Relaxed structures: ZnS

The amount of C in ZnS was varied, by putting it in place of one S atom (site 4 of 5) in cells of 40 and 10 atoms. In each cell the atoms and the lattice relaxed.

C substituting for S (site 4 of 5) in ZnS (R3m), 5% C, relaxed in r2SCAN (our DFT code):
{"group": "R3m", "cell": {"a": 7.539, "c": 46.718}, "sites": [["C", "3a", 0, 0, 0.4489], ["S", "3a", 0, 0, 0.0502], ["S", "3a", 0, 0, 0.1826], ["S", "3a", 0, 0, 0.3162], ["S", "3a", 0, 0, 0.5836], ["S", "9b", 0.0004, 0.5002, 0.3168], ["S", "9b", 0.0007, 0.5004, 0.5827], ["S", "9b", 0.0025, 0.5012, 0.1822], ["S", "9b", 0.0043, 0.5021, 0.4502], ["S", "9b", 0.0056, 0.5028, 0.0505], ["Zn", "3a", 0, 0, 0.0005], ["Zn", "3a", 0, 0, 0.1323], ["Zn", "3a", 0, 0, 0.2663], ["Zn", "3a", 0, 0, 0.4067], ["Zn", "3a", 0, 0, 0.534], ["Zn", "9b", 0.0008, 0.5004, 0.5326], ["Zn", "9b", 0.0019, 0.5009, 0.4005], ["Zn", "9b", 0.0019, 0.501, 0.0007], ["Zn", "9b", 0.0421, 0.5211, 0.1319], ["Zn", "9b", 0.1672, 0.3344, 0.6003]]}

C substituting for S (site 4 of 5) in ZnS (R3m), 5% C, relaxed in PBEsol (our DFT code):
{"group": "R3m", "cell": {"a": 7.487, "c": 46.457}, "sites": [["C", "3a", 0, 0, 0.5511], ["S", "3a", 0, 0, 0.4164], ["S", "3a", 0, 0, 0.6839], ["S", "3a", 0, 0, 0.8176], ["S", "3a", 0, 0, 0.9497], ["S", "9b", 0.1668, 0.3336, 0.0166], ["S", "9b", 0.167, 0.334, 0.7507], ["S", "9b", 0.1678, 0.3357, 0.1512], ["S", "9b", 0.1693, 0.3386, 0.883], ["S", "9b", 0.1697, 0.3393, 0.2828], ["Zn", "3a", 0, 0, 0.466], ["Zn", "3a", 0, 0, 0.5932], ["Zn", "3a", 0, 0, 0.7336], ["Zn", "3a", 0, 0, 0.8678], ["Zn", "3a", 0, 0, 0.9994], ["Zn", "9b", 0.0012, 0.5006, 0.733], ["Zn", "9b", 0.1671, 0.3341, 0.8008], ["Zn", "9b", 0.1676, 0.3351, 0.3326], ["Zn", "9b", 0.1678, 0.3356, 0.9327], ["Zn", "9b", 0.1886, 0.3771, 0.2015]]}

C substituting for S (site 4 of 5) in ZnS (R3m), 5% C, relaxed in r2SCAN+D3(BJ) (our DFT code):
{"group": "R3m", "cell": {"a": 7.499, "c": 46.508}, "sites": [["C", "3a", 0, 0, 0.5511], ["S", "3a", 0, 0, 0.4164], ["S", "3a", 0, 0, 0.6839], ["S", "3a", 0, 0, 0.8175], ["S", "3a", 0, 0, 0.9498], ["S", "9b", 0.1669, 0.3337, 0.0166], ["S", "9b", 0.167, 0.3341, 0.7507], ["S", "9b", 0.1679, 0.3358, 0.1512], ["S", "9b", 0.1691, 0.3381, 0.8831], ["S", "9b", 0.1696, 0.3392, 0.2828], ["Zn", "3a", 0, 0, 0.466], ["Zn", "3a", 0, 0, 0.5933], ["Zn", "3a", 0, 0, 0.7337], ["Zn", "3a", 0, 0, 0.8677], ["Zn", "3a", 0, 0, 0.9995], ["Zn", "9b", 0.0012, 0.5006, 0.733], ["Zn", "9b", 0.1671, 0.3342, 0.8007], ["Zn", "9b", 0.1676, 0.3353, 0.3326], ["Zn", "9b", 0.1677, 0.3354, 0.9328], ["Zn", "9b", 0.1878, 0.3755, 0.2015]]}

C substituting for S (site 4 of 5) in ZnS (R3m), 5% C, relaxed in LDA (SIESTA):
{"group": "R3m", "cell": {"a": 7.451, "c": 46.221}, "sites": [["C", "3a", 0, 0, 0.4486], ["S", "3a", 0, 0, 0.0505], ["S", "3a", 0, 0, 0.1823], ["S", "3a", 0, 0, 0.316], ["S", "3a", 0, 0, 0.5837], ["S", "9b", 0.0002, 0.5001, 0.3168], ["S", "9b", 0.0008, 0.5004, 0.5825], ["S", "9b", 0.003, 0.5015, 0.182], ["S", "9b", 0.0065, 0.5032, 0.0506], ["S", "9b", 0.007, 0.5035, 0.4505], ["Zn", "3a", 0, 0, 0.0008], ["Zn", "3a", 0, 0, 0.132], ["Zn", "3a", 0, 0, 0.2662], ["Zn", "3a", 0, 0, 0.4068], ["Zn", "3a", 0, 0, 0.5342], ["Zn", "9b", 0.001, 0.5005, 0.5324], ["Zn", "9b", 0.002, 0.501, 0.0008], ["Zn", "9b", 0.0026, 0.5013, 0.4008], ["Zn", "9b", 0.0475, 0.5237, 0.1317], ["Zn", "9b", 0.1675, 0.335, 0.6003]]}

C substituting for S (site 4 of 5) in ZnS (R3m), 20% C, spin-polarized, relaxed in r2SCAN (our DFT code):
10
Lattice="-1.895 3.2823 0 1.8914 3.2802 0.1487 -2.5143 -1.4516 -15.263" pbc="T T T"
S -2.381 3.002 -14.462
Zn -2.473 2.948 -12.121
S -2.503 0.743 -11.394
Zn -0.695 3.975 -8.897
S -2.623 2.862 -8.222
Zn -2.641 2.852 -5.817
C -1.668 1.225 -5.371
Zn 0.256 4.524 -3.139
S -1.658 3.419 -2.425
Zn -1.729 3.378 -0.08

C substituting for S (site 4 of 5) in ZnS (R3m), 20% C, spin-polarized, relaxed in PBEsol (our DFT code) (doubtful):
10
Lattice="-1.868 3.2355 0 1.8613 3.2317 0.1621 -2.5291 -1.4602 -15.2797" pbc="T T T"
S -2.348 2.959 -14.456
Zn -2.45 2.9 -12.145
S -2.481 0.724 -11.395
Zn -0.71 3.904 -8.909
S -2.615 2.805 -8.226
Zn -2.808 2.693 -5.853
C -1.797 1.12 -5.305
Zn 0.325 4.502 -3.166
S -1.58 3.402 -2.405
Zn -1.647 3.363 -0.095

C substituting for S (site 4 of 5) in ZnS (R3m), 20% C, spin-polarized, relaxed in r2SCAN+D3(BJ) (our DFT code):
10
Lattice="-1.8893 3.2723 0 1.8673 3.2596 0.1528 -2.5094 -1.4488 -15.1978" pbc="T T T"
S -2.384 2.987 -14.395
Zn -2.477 2.933 -12.067
S -2.496 0.741 -11.341
Zn -0.722 3.946 -8.852
S -2.638 2.84 -8.179
Zn -2.643 2.837 -5.789
C -1.661 1.223 -5.354
Zn 0.25 4.508 -3.128
S -1.653 3.409 -2.413
Zn -1.722 3.369 -0.082

C substituting for S (site 4 of 5) in ZnS (R3m), 20% C, spin-polarized, relaxed in LDA (SIESTA) (doubtful):
10
Lattice="-1.8618 3.2248 0 1.8234 3.2026 0.1478 -2.4367 -1.4068 -15.2355" pbc="T T T"
S -2.326 2.957 -14.413
Zn -2.412 2.907 -12.117
S -2.421 0.752 -11.349
Zn -0.709 3.89 -8.897
S -2.595 2.802 -8.199
Zn -2.598 2.8 -5.832
C -1.603 1.224 -5.307
Zn 0.236 4.436 -3.186
S -1.642 3.352 -2.396
Zn -1.702 3.317 -0.103
